Relaxed structures: Ni2In

In Ni2In, every Ni atom was replaced by Cu, Ag or Au. Each began in the structure of Ni2In, and the atoms and the lattice relaxed within its symmetry.

Ag2In (P63/mmc), unstable to distortion according to a learned potential, relaxed in PBEsol (VASP):
{"group": "P6_3/mmc", "cell": {"a": 4.727, "c": 5.716}, "sites": [["Ag", "2a", 0, 0, 0], ["Ag", "2c", "1/3", "2/3", 0.25], ["In", "2d", "1/3", "2/3", 0.75]]}
